Computed properties of RbIrF6 (R-3m)

RbIrF6 was built from KIrF6 (R-3) by replacing K by Rb.

Our DFT code relaxed the cell in r2SCAN, with our DFT code's soft PAW datasets, plane waves to 500 eV, Gaussian smearing of 0.1 eV. A copy was also relaxed with the hybrid HSE06 (our DFT code), PBEsol (our DFT code) and the machine-learned potential SevenNet-0.

Computing times, on virtual CPUs of a shared AMD EPYC server
Method | k-points | One run
r2SCAN (our DFT code) | 8×8×8 | 76 s on 1 CPU
r2SCAN (VASP) | 8×8×8 | not given
PBEsol (our DFT code) | 8×8×8 | 70 s on 1 CPU
LAK (VASP) | 8×8×8 | not given
mTASK (VASP) | 8×8×8 | not given
Hartree-Fock (our DFT code) | 3×3×3 | 83 s on 1 CPU
HSE06 (our DFT code) | 3×3×3 | 52 s on 1 CPU
SevenNet-0 | n/a | under 1 s on 1 CPU
One run is the wall time to compute the 8-atom cell from scratch, at fixed geometry with those k-points, plus any analysis of its bands, orbitals and charges, which differs between methods. Semilocal runs correct the energies, forces and stresses of Hartree-Fock (our DFT code) and HSE06 (our DFT code) for a coarse k-mesh, and a single run's time leaves them out.

Spin-orbit coupling is left out of the properties listed below, though the crystal holds Ir. The HSE06 k-mesh is coarse, which can put its gap about 0.05 eV off. Bulk RbIrF6 was computed with parallel spins. At its relaxed geometry under PBEsol, the lower of two antiparallel starts ends within 15 meV per magnetic atom, so the true order is left open.

{"space_group": "R-3m (No. 166, hexagonal axes)", "abc_angstrom": [7.763, 7.763, 7.516], "angles": [90, 90, 120], "sites": [["F", "18h", 0.2184, 0.4368, 0.0219], ["Rb", "3a", 0, 0, 0], ["Ir", "3b", 0, 0, 0.5]]}

Property | r2SCAN | HSE06 | PBEsol | SevenNet-0
Band gap (eV) | 0.37 | 1.91 | 0.00 | n/a
Formation energy (eV/atom) | −2.145 | −2.032 | −1.944 | −1.917
Spin moment per atom (μB) | 0.25 | 0.25 | 0.25 | n/a
Volume per atom (Å³) | 16.35 | 17.56 | 16.71 | 17.41
Bulk modulus (GPa) | n/a | n/a | 15 | 15
Shear modulus (GPa) | n/a | n/a | 6 | 3

In r2SCAN the valence edge is mainly Ir d and F p; the conduction edge is mainly Ir d and F p. Hartree-Fock typically makes a semiconductor's gap 5.9 eV too wide. Hartree-Fock in our DFT code disagrees on the band gap, giving 12.59 eV.

A sample of this composition has been made, with a cell that fits R-3 (quoted by Mazej et al., 2007).

At 0 K, r2SCAN finds it unstable, with imaginary vibration at the zone centre (down to 174i cm⁻¹).